Relaxed structures: BaTiO3

One point defect at a time was put into BaTiO3: O vacancy (next to 2 Ti); Ti vacancy. The perfect cell has 30 atoms. Its lattice was held, and the atoms relaxed.

A neutral O vacancy (next to 2 Ti) in BaTiO3 (Amm2), 30-atom cell, spin-polarized, relaxed in PBEsol (VASP):
{"group": "C2/m", "cell": {"a": 11.413, "b": 7.922, "c": 8.991, "beta": 108.5}, "sites": [["Ba", "4i", 0.0844, 0.5, 0.338], ["Ba", "4i", 0.0849, 0, 0.339], ["Ba", "4i", 0.2487, 0.5, 0], ["O", "2b", 0, 0.5, 0], ["O", "4f", 0.25, 0.25, 0.5], ["O", "4h", 0, 0.2483, 0.5], ["O", "4i", 0.1641, 0.5, 0.6693], ["O", "4i", 0.1708, 0, 0.6701], ["O", "8j", 0.0813, 0.2414, 0.8378], ["O", "8j", 0.1625, 0.2413, 0.1622], ["Ti", "4g", 0, 0.2636, 0], ["Ti", "8j", 0.1665, 0.2499, 0.6658]]}

A neutral Ti vacancy in BaTiO3 (Amm2), 30-atom cell, spin-polarized, relaxed in PBEsol (VASP):
29
Lattice="-3.961 0 5.7067 -3.961 0 -5.7067 0 -8.5259 2.8533" pbc="T T T"
O -3.954 -5.603 -2.874
Ba -3.88 -2.728 -2.884
O -4.095 0.001 -2.881
O -5.941 -1.445 -1.491
O -1.98 -1.542 -1.265
Ba -3.88 -5.797 -0.022
Ti -5.941 -2.904 -0.028
O -3.953 -2.923 -0.034
Ti -1.98 -2.838 -0.032
Ba -3.961 0 -0.027
O -5.941 -1.562 1.203
O -5.941 -4.273 1.331
O -5.941 -7.076 1.378
O -1.98 -1.451 1.419
O -1.98 -4.254 1.466
O -1.98 -6.964 1.596
Ti -5.941 -5.686 2.834
O -3.968 -5.603 2.833
Ti -1.98 -5.623 2.83
Ba -4.042 -2.728 2.822
O -3.827 0.001 2.826
Ti -1.98 -0.001 2.828
O -5.941 -6.985 4.062
O -1.98 -7.08 4.289
O -5.941 -4.264 4.252
O -1.98 -4.262 4.252
Ba -4.042 -5.797 5.685
O -3.969 -2.923 5.672
Ba -3.961 0 5.68
